Relaxed structures: Mg2SiO4

In Mg2SiO4, one Si atom in 8 was replaced by Cu, Zn or Te. All runs used one cell of 56 atoms, in which the atoms and the lattice relaxed.

Cu substituting for Si in Mg2SiO4 (Fd-3m), 1 in 8, spin-polarized, relaxed in r2SCAN (our DFT code):
{"group": "P-43m", "cell": {"a": 8.096}, "sites": [["Cu", "1a", 0, 0, 0], ["Mg", "4e", 0.3752, 0.3752, 0.3752], ["Mg", "12i", 0.1264, 0.1264, 0.3786], ["O", "4e", 0.1307, 0.1307, 0.1307], ["O", "4e", 0.3685, 0.3685, 0.6315], ["O", "12i", 0.1196, 0.382, 0.382], ["O", "12i", 0.1306, 0.1306, 0.6317], ["Si", "3c", 0, 0.5, 0.5], ["Si", "4e", 0.2494, 0.2494, 0.7506]]}

Cu substituting for Si in Mg2SiO4 (Fd-3m), 1 in 8, spin-polarized, relaxed in PBEsol (VASP):
{"group": "P-43m", "cell": {"a": 8.112}, "sites": [["Cu", "1a", 0, 0, 0], ["Mg", "4e", 0.3752, 0.3752, 0.3752], ["Mg", "12i", 0.1265, 0.1265, 0.3785], ["O", "4e", 0.1313, 0.1313, 0.1313], ["O", "4e", 0.3689, 0.3689, 0.6311], ["O", "12i", 0.1202, 0.3817, 0.3817], ["O", "12i", 0.1301, 0.1301, 0.6312], ["Si", "3c", 0, 0.5, 0.5], ["Si", "4e", 0.2493, 0.2493, 0.7507]]}

Cu substituting for Si in Mg2SiO4 (Fd-3m), 1 in 8, spin-polarized, relaxed in LDA+U (our DFT code):
{"group": "P-43m", "cell": {"a": 8.025}, "sites": [["Cu", "1a", 0, 0, 0], ["Mg", "4e", 0.3752, 0.3752, 0.3752], ["Mg", "12i", 0.1264, 0.1264, 0.3785], ["O", "4e", 0.1317, 0.1317, 0.1317], ["O", "4e", 0.369, 0.369, 0.631], ["O", "12i", 0.1204, 0.3815, 0.3815], ["O", "12i", 0.1299, 0.1299, 0.6311], ["Si", "3c", 0, 0.5, 0.5], ["Si", "4e", 0.2491, 0.2491, 0.7509]]}

Cu substituting for Si in Mg2SiO4 (Fd-3m), 1 in 8, spin-polarized, relaxed in r2SCAN+D4 (our DFT code):
{"group": "P-43m", "cell": {"a": 8.077}, "sites": [["Cu", "1a", 0, 0, 0], ["Mg", "4e", 0.3752, 0.3752, 0.3752], ["Mg", "12i", 0.1264, 0.1264, 0.3786], ["O", "4e", 0.1307, 0.1307, 0.1307], ["O", "4e", 0.3687, 0.3687, 0.6313], ["O", "12i", 0.1198, 0.3819, 0.3819], ["O", "12i", 0.1304, 0.1304, 0.6316], ["Si", "3c", 0, 0.5, 0.5], ["Si", "4e", 0.2493, 0.2493, 0.7507]]}

Zn substituting for Si in Mg2SiO4 (Fd-3m), 1 in 8, spin-polarized, relaxed in r2SCAN (our DFT code):
{"group": "P-43m", "cell": {"a": 8.112}, "sites": [["Mg", "4e", 0.3751, 0.3751, 0.3751], ["Mg", "12i", 0.127, 0.127, 0.3785], ["O", "4e", 0.1353, 0.1353, 0.1353], ["O", "4e", 0.3683, 0.3683, 0.6317], ["O", "12i", 0.12, 0.3829, 0.3829], ["O", "12i", 0.1306, 0.1306, 0.6318], ["Si", "3c", 0, 0.5, 0.5], ["Si", "4e", 0.2492, 0.2492, 0.7508], ["Zn", "1a", 0, 0, 0]]}

Zn substituting for Si in Mg2SiO4 (Fd-3m), 1 in 8, spin-polarized, relaxed in PBEsol (VASP):
{"group": "P-43m", "cell": {"a": 8.127}, "sites": [["Mg", "4e", 0.375, 0.375, 0.375], ["Mg", "12i", 0.127, 0.127, 0.3782], ["O", "4e", 0.1355, 0.1355, 0.1355], ["O", "4e", 0.3688, 0.3688, 0.6312], ["O", "12i", 0.1205, 0.3825, 0.3825], ["O", "12i", 0.1302, 0.1302, 0.6313], ["Si", "3c", 0, 0.5, 0.5], ["Si", "4e", 0.2492, 0.2492, 0.7508], ["Zn", "1a", 0, 0, 0]]}

Zn substituting for Si in Mg2SiO4 (Fd-3m), 1 in 8, spin-polarized, relaxed in LDA+U (our DFT code):
{"group": "P-43m", "cell": {"a": 8.041}, "sites": [["Mg", "4e", 0.375, 0.375, 0.375], ["Mg", "12i", 0.1271, 0.1271, 0.3782], ["O", "4e", 0.1364, 0.1364, 0.1364], ["O", "4e", 0.3689, 0.3689, 0.6311], ["O", "12i", 0.1207, 0.3824, 0.3824], ["O", "12i", 0.13, 0.13, 0.6312], ["Si", "3c", 0, 0.5, 0.5], ["Si", "4e", 0.2491, 0.2491, 0.7509], ["Zn", "1a", 0, 0, 0]]}

Zn substituting for Si in Mg2SiO4 (Fd-3m), 1 in 8, spin-polarized, relaxed in r2SCAN+D4 (our DFT code):
{"group": "P-43m", "cell": {"a": 8.092}, "sites": [["Mg", "4e", 0.3751, 0.3751, 0.3751], ["Mg", "12i", 0.127, 0.127, 0.3785], ["O", "4e", 0.1352, 0.1352, 0.1352], ["O", "4e", 0.3684, 0.3684, 0.6316], ["O", "12i", 0.1201, 0.3827, 0.3827], ["O", "12i", 0.1305, 0.1305, 0.6317], ["Si", "3c", 0, 0.5, 0.5], ["Si", "4e", 0.2491, 0.2491, 0.7509], ["Zn", "1a", 0, 0, 0]]}

Te substituting for Si in Mg2SiO4 (Fd-3m), 1 in 8, relaxed in r2SCAN (our DFT code):
{"group": "P-43m", "cell": {"a": 8.156}, "sites": [["Mg", "4e", 0.3754, 0.3754, 0.3754], ["Mg", "12i", 0.1299, 0.1299, 0.3835], ["O", "4e", 0.1436, 0.1436, 0.1436], ["O", "4e", 0.3683, 0.3683, 0.6317], ["O", "12i", 0.12, 0.3839, 0.3839], ["O", "12i", 0.1303, 0.1303, 0.6341], ["Si", "3c", 0, 0.5, 0.5], ["Si", "4e", 0.25, 0.25, 0.75], ["Te", "1a", 0, 0, 0]]}

Te substituting for Si in Mg2SiO4 (Fd-3m), 1 in 8, relaxed in PBEsol (VASP):
{"group": "P-43m", "cell": {"a": 8.169}, "sites": [["Mg", "4e", 0.3753, 0.3753, 0.3753], ["Mg", "12i", 0.1298, 0.1298, 0.3834], ["O", "4e", 0.1434, 0.1434, 0.1434], ["O", "4e", 0.3687, 0.3687, 0.6313], ["O", "12i", 0.1205, 0.3834, 0.3834], ["O", "12i", 0.1297, 0.1297, 0.6337], ["Si", "3c", 0, 0.5, 0.5], ["Si", "4e", 0.2499, 0.2499, 0.7501], ["Te", "1a", 0, 0, 0]]}

Te substituting for Si in Mg2SiO4 (Fd-3m), 1 in 8, relaxed in LDA+U (our DFT code):
{"group": "P-43m", "cell": {"a": 8.081}, "sites": [["Mg", "4e", 0.3753, 0.3753, 0.3753], ["Mg", "12i", 0.1298, 0.1298, 0.3836], ["O", "4e", 0.1439, 0.1439, 0.1439], ["O", "4e", 0.3689, 0.3689, 0.6311], ["O", "12i", 0.1207, 0.3833, 0.3833], ["O", "12i", 0.1295, 0.1295, 0.6337], ["Si", "3c", 0, 0.5, 0.5], ["Si", "4e", 0.2499, 0.2499, 0.7501], ["Te", "1a", 0, 0, 0]]}

Te substituting for Si in Mg2SiO4 (Fd-3m), 1 in 8, relaxed in r2SCAN+D4 (our DFT code):
{"group": "P-43m", "cell": {"a": 8.136}, "sites": [["Mg", "4e", 0.3753, 0.3753, 0.3753], ["Mg", "12i", 0.1299, 0.1299, 0.3835], ["O", "4e", 0.1436, 0.1436, 0.1436], ["O", "4e", 0.3684, 0.3684, 0.6316], ["O", "12i", 0.1202, 0.3838, 0.3838], ["O", "12i", 0.1301, 0.1301, 0.634], ["Si", "3c", 0, 0.5, 0.5], ["Si", "4e", 0.2499, 0.2499, 0.7501], ["Te", "1a", 0, 0, 0]]}
